Tetragonal K3MgNi2F9 from first principles

The starting structure is that of K3MgCu2F9 (P4/mmm), with Cu replaced by Ni.

Method
VASP relaxed the atoms and the lattice in PBE+U, with PBE PAW potentials (F, Mg, K_sv, Ni_pv), a 520 eV cutoff, Gaussian smearing of 0.05 eV, U = 6.2 eV on Ni d and 6×6×2 k-points along the computed cell's own vectors. r2SCAN was run once at that geometry, with no U, from the same starting spins. The spins are collinear and spin–orbit coupling is left out, so no moment has an orbital part. An atom's moment is the part within a sphere round it, so the atoms' moments needn't add up to the cell's. In a test, such moments on V to Ni lay typically 0.2 to 0.4 μB from measured ordered moments. In a test, a search of spin orders like the one below ended with antiparallel spins for three in four known antiferromagnets, and with parallel ones for seven in eight ferromagnets.

Computing times, on virtual CPUs of a shared Intel Xeon server
Method | k-points | Work | Runs | Total CPU time
PBE+U (VASP) | 6×6×2 | 1 cell of 15 atoms, relaxed | 5 | 55 min
r2SCAN (VASP) | 6×6×2 | 1 cell of 15 atoms, fixed geometry | 1 | 32 min
A total includes any relaxation, mostly from another method's geometry, and further runs for band edges, spin states, other properties or references, whose cells and meshes can differ.

The PBE+U formation energy is against the pure elements, each relaxed by the same method but with no U on Ni. It includes the fitted corrections of Wang et al. (2021) that the Materials Project uses: −0.462 eV for each F and −2.541 eV for each Ni. In a test on known compounds, such values lay typically 0.05 eV per atom from measured enthalpies, and over 0.18 in one case of ten. It doesn't show whether the crystal is stable against other compounds.

Structure
The crystal is tetragonal (P4/mmm). Its 15-atom cell in extended XYZ format, in Å:
15
Lattice="4.0627 0 0 0 4.0627 0 0 0 12.1671" pbc="T T T"
F 2.031 0 0
F 2.031 0 4.05
F 2.031 0 8.117
F 2.031 2.031 10.156
F 2.031 2.031 2.011
F 2.031 2.031 6.084
F 0 2.031 0
F 0 2.031 4.05
F 0 2.031 8.117
Mg 2.031 2.031 0
K 0 0 10.13
K 0 0 2.037
K 0 0 6.084
Ni 2.031 2.031 4.045
Ni 2.031 2.031 8.122

Spin moments in μB, in the same order of atoms:
PBE+U: 0.00 0.04 −0.04 −0.02 0.02 0.00 0.00 0.04 −0.04 0.00 0.00 0.00 0.00 1.85 −1.85
r2SCAN: 0.00 0.06 −0.06 −0.03 0.03 0.00 0.00 0.06 −0.06 0.00 0.00 0.00 0.00 1.78 −1.78

Results
Property | Method and value
Net spin moment of the 15-atom cell | PBE+U gives 0.00 μB, r2SCAN gives 0.00 μB
Formation energy | PBE+U gives −2.969 eV/atom
Volume | PBE+U gives 13.39 Å³ per atom

In PBE+U the state given has antiparallel spins that cancel, and a gap at the computed k-points. Its spins started with sizes of 3 μB on Ni. The crystal was first relaxed from a start with parallel spins, and one other pattern of signs was then tried at that geometry. That lay 8 meV per atom of Ni below the first state, so it was relaxed in its turn and is the one given. The first had parallel spins, with a net moment of 4.00 μB for this cell. So small a difference leaves the true order open. The relaxation kept the symmetry of the atoms and their starting spins. Any distortions of under 0.02 Å were then averaged out.